Relaxed structures: ScInAl

The outermost plane of Al on both faces of a (11-20) film of ScInAl was replaced by Mg, Ga or Cd. The film has 18 atoms in its cell. They relaxed, at the in-plane lattice that an earlier step gave it.

A (11-20) film of ScInAl, about 14 Å thick, relaxed in PBEsol (our DFT code):
18
Lattice="3.2094 0 0 0 8.0258 0 0 0 24.5842" pbc="T T F"
In 1.605 1.366 6.222
Al 1.605 6.547 6.335
Sc 0 4.006 6.62
Al 1.605 2.641 8.72
Sc 0 0.01 8.794
In 1.605 5.367 8.825
In 1.605 1.388 11.098
Al 1.605 6.727 11.131
Sc 0 4.051 11.172
Sc 0 0.038 13.412
Al 1.605 2.714 13.453
In 1.605 5.401 13.486
In 1.605 1.354 15.759
Sc 0 4.023 15.79
Al 1.605 6.654 15.864
Sc 0 8.019 17.964
Al 1.605 2.534 18.249
In 1.605 5.379 18.362

A (11-20) film of ScInAl, about 14 Å thick, relaxed in N12 (VASP):
18
Lattice="3.2094 0 0 0 8.0258 0 0 0 24.5842" pbc="T T F"
In 1.605 1.378 6.18
Al 1.605 6.565 6.377
Sc 0 4.032 6.595
Al 1.605 2.636 8.707
Sc 0 0.007 8.766
In 1.605 5.357 8.834
In 1.605 1.375 11.087
Al 1.605 6.714 11.138
Sc 0 4.039 11.167
Sc 0 0.026 13.417
Al 1.605 2.701 13.446
In 1.605 5.388 13.497
In 1.605 1.344 15.75
Sc 0 4.019 15.818
Al 1.605 6.649 15.877
Sc 0 0.019 17.99
Al 1.605 2.552 18.207
In 1.605 5.391 18.405

A (11-20) film of ScInAl, about 14 Å thick, with Mg for the outermost Al, relaxed in PBEsol (our DFT code):
18
Lattice="3.2094 0 0 0 8.0258 0 0 0 25.1411" pbc="T T F"
Mg 1.605 6.526 6.23
In 1.605 1.35 6.636
Sc 0 3.864 6.93
In 1.605 5.445 8.958
Sc 0 0.067 9.131
Al 1.605 2.686 9.084
In 1.605 1.388 11.434
Sc 0 4.062 11.417
Al 1.605 6.717 11.353
Sc 0 0.049 13.724
In 1.605 5.401 13.707
Al 1.605 2.704 13.788
Sc 0 4.08 16.01
Al 1.605 6.699 16.057
In 1.605 1.432 16.183
Sc 0 7.877 18.211
In 1.605 5.362 18.505
Mg 1.605 2.513 18.911

A (11-20) film of ScInAl, about 14 Å thick, with Mg for the outermost Al, relaxed in N12 (VASP):
18
Lattice="3.2094 0 0 0 8.0258 0 0 0 25.1411" pbc="T T F"
Mg 1.605 6.546 6.294
In 1.605 1.379 6.585
Sc 0 3.897 6.917
In 1.605 5.425 8.988
Sc 0 0.054 9.092
Al 1.605 2.676 9.067
In 1.605 1.373 11.416
Sc 0 4.048 11.423
Al 1.605 6.707 11.368
Sc 0 0.035 13.718
In 1.605 5.386 13.725
Al 1.605 2.694 13.773
Sc 0 4.066 16.049
Al 1.605 6.689 16.075
In 1.605 1.412 16.153
Sc 0 7.91 18.224
In 1.605 5.392 18.556
Mg 1.605 2.533 18.847

A (11-20) film of ScInAl, about 14 Å thick, with Ga for the outermost Al, relaxed in PBEsol (our DFT code):
18
Lattice="3.2094 0 0 0 8.0258 0 0 0 25.1411" pbc="T T F"
In 1.605 1.349 6.499
Ga 1.605 6.526 6.608
Sc 0 4.033 6.897
Al 1.605 2.642 8.988
Sc 0 0.009 9.066
In 1.605 5.368 9.113
In 1.605 1.392 11.37
Al 1.605 6.731 11.413
Sc 0 4.053 11.456
Sc 0 0.04 13.685
Al 1.605 2.718 13.728
In 1.605 5.405 13.771
In 1.605 1.355 16.028
Sc 0 4.022 16.075
Al 1.605 6.655 16.153
Sc 0 0.02 18.244
Ga 1.605 2.513 18.533
In 1.605 5.362 18.642

A (11-20) film of ScInAl, about 14 Å thick, with Ga for the outermost Al, relaxed in N12 (VASP):
18
Lattice="3.2094 0 0 0 8.0258 0 0 0 25.1411" pbc="T T F"
In 1.605 1.378 6.477
Ga 1.605 6.541 6.618
Sc 0 4.06 6.885
Sc 0 0.001 9.027
Al 1.605 2.646 8.992
In 1.605 5.366 9.115
In 1.605 1.367 11.36
Sc 0 4.033 11.448
Al 1.605 6.71 11.42
Sc 0 0.021 13.694
Al 1.605 2.697 13.721
In 1.605 5.38 13.781
In 1.605 1.353 16.026
Sc 0 4.014 16.114
Al 1.605 6.659 16.149
Sc 0 0.047 18.256
Ga 1.605 2.528 18.523
In 1.605 5.391 18.664

A (11-20) film of ScInAl, about 14 Å thick, with Cd for the outermost Al, relaxed in PBEsol (our DFT code):
18
Lattice="3.2094 0 0 0 8.0258 0 0 0 25.1411" pbc="T T F"
Cd 1.605 6.523 6.349
In 1.605 1.373 6.55
Sc 0 3.939 6.904
Al 1.605 2.657 9.03
In 1.605 5.398 9.043
Sc 0 0.047 9.089
In 1.605 1.388 11.397
Sc 0 4.053 11.445
Al 1.605 6.724 11.383
Sc 0 0.04 13.696
In 1.605 5.401 13.744
Al 1.605 2.711 13.758
In 1.605 1.385 16.098
Sc 0 4.06 16.052
Al 1.605 6.67 16.111
Sc 0 7.952 18.237
In 1.605 5.386 18.591
Cd 1.605 2.51 18.792

A (11-20) film of ScInAl, about 14 Å thick, with Cd for the outermost Al, relaxed in N12 (VASP):
18
Lattice="3.2094 0 0 0 8.0258 0 0 0 25.1411" pbc="T T F"
Cd 1.605 6.521 6.305
In 1.605 1.39 6.54
Sc 0 3.946 6.899
Al 1.605 2.667 9.038
In 1.605 5.405 9.032
Sc 0 0.044 9.062
In 1.605 1.374 11.394
Sc 0 4.043 11.438
Al 1.605 6.712 11.383
Sc 0 0.03 13.704
In 1.605 5.387 13.747
Al 1.605 2.699 13.758
In 1.605 1.392 16.109
Sc 0 4.057 16.079
Al 1.605 6.68 16.103
Sc 0 7.959 18.242
In 1.605 5.403 18.601
Cd 1.605 2.508 18.836
